Zr2Pt3 (I4/mmm)

This crystal was modelled from Nb2Pt3 (Immm) by replacing Nb by Zr.

Structure relaxed by r2SCAN in the program VASP. Relaxed separately: PBEsol (VASP) and the machine-learned potential PET-MAD-S 1.6.

Computing times, on virtual CPUs of a shared Intel Xeon server
Method | k-points | One run
r2SCAN (VASP) | 14×14×14 | 4.9 min on 8 CPUs
PBEsol (VASP) | 14×14×14 | 2 min on 4 CPUs
SCAN+rVV10 (VASP) | 14×14×14 | 7.5 min on 6 CPUs
PET-MAD-S 1.6 | n/a | 1 s on 1 CPU
One run is the wall time to compute the 5-atom cell from scratch, at fixed geometry with those k-points, plus any analysis of its bands, orbitals and charges, which differs between methods.

The cell's proportions changed by 44% as it relaxed. The density of states is a broadened average over interpolated bands, and can be 20% or more from the value at the Fermi level itself.

The crystal is tetragonal (I4/mmm). Its primitive cell in extended XYZ format, in Å:
5
Lattice="-3.4949 0 0 0 3.495 0 1.7474 -1.7475 -7.3719" pbc="T T T"
Zr -1.747 1.747 -1.638
Zr 0 0 -5.734
Pt 0 0 0
Pt -1.747 1.747 -4.492
Pt 0 0 -2.88

Property | r2SCAN | PBEsol | PET-MAD-S 1.6
Formation energy (eV/atom) | −1.156 | −1.052 | −1.119
Volume per atom (Å³) | 18.01 | 17.58 | 18.15
Bulk modulus (GPa) | n/a | n/a | 146
Density of states at E_F (states/eV per atom) | 0.48 | 0.51 | n/a

It has no band gap in r2SCAN, and the states at the Fermi level are mainly Zr d, Pt d and Pt p.

At 0 K, PET-MAD-S 1.6 finds it unstable, with imaginary vibration in a supercell of 40 atoms (down to 45i cm⁻¹).